KBaGaO3 (C2/m)

KBaGaO3 was derived from NaBaBO3 (C2/m) by replacing Na by K, then replacing B by Ga.

Method
HSE06: hybrid DFT (our DFT code), gave the structure
G0W0@r2SCAN: many-body GW (VASP), at the HSE06 geometry
r2SCAN: meta-GGA DFT (our DFT code), relaxed for itself

Computing times, on virtual CPUs of a shared AMD EPYC server
Method | k-points | One run
HSE06 (our DFT code) | 5×5×4 | 45 s on 4 CPUs
r2SCAN (our DFT code) | 5×5×4 | 61 s on 1 CPU
DD-RSH-CAM (our DFT code) | 3×3×2 | 64 s on 1 CPU
G0W0@r2SCAN (VASP) | 3×3×2 | not given
evGW@r2SCAN (VASP) | 2×2×2 | not given
One run is the wall time to compute the 12-atom cell from scratch, at fixed geometry with those k-points, plus any analysis of its bands, orbitals and charges, which differs between methods. One run of DD-RSH-CAM (our DFT code) leaves out the run for its permittivity.

A machine-learned potential finds that this structure, once disturbed, distorts and gains at least 84 meV per atom. The G0W0@r2SCAN gap is rough, as its basis and k-mesh aren't fully converged.

Structure
data_KBaGaO3
_symmetry_space_group_name_H-M 'C2/m'
_symmetry_Int_Tables_number 12
_cell_length_a 11.19
_cell_length_b 6.302
_cell_length_c 6.893
_cell_angle_alpha 90
_cell_angle_beta 105.35
_cell_angle_gamma 90
loop_
_atom_site_label
_atom_site_fract_x
_atom_site_fract_y
_atom_site_fract_z
Ga1 0.6686 0 0.232
O1 0.7869 0 0.1057
O2 0.1194 0.2605 0.3219
K1 0 0 0
K2 0 0 0.5
Ba1 0.299 0 0.2836

Stability
At 0 K, HSE06 finds it unstable, with imaginary vibration at the zone centre (down to 64i cm⁻¹).

Properties
Property | Method and value
Band gap (eV) | HSE06 gives 3.77, G0W0@r2SCAN gives 4.23, r2SCAN gives 2.78
Formation energy (eV/atom) | HSE06 gives −1.949, r2SCAN gives −2.113
Volume per atom (Å³) | HSE06 gives 19.53, r2SCAN gives 18.76
Harmonic-mean electron mass (m_e) | r2SCAN gives 0.550

In HSE06 the gap is direct. evGW@r2SCAN tends to overestimate gaps. The self-consistent evGW@r2SCAN in the program VASP gives a band gap of 5.02 eV. HLE16 in the program VASP disagrees on the harmonic-mean electron mass, giving 0.779 m_e. The hybrid DD-RSH-CAM in our DFT code disagrees on the band gap, giving 5.66 eV.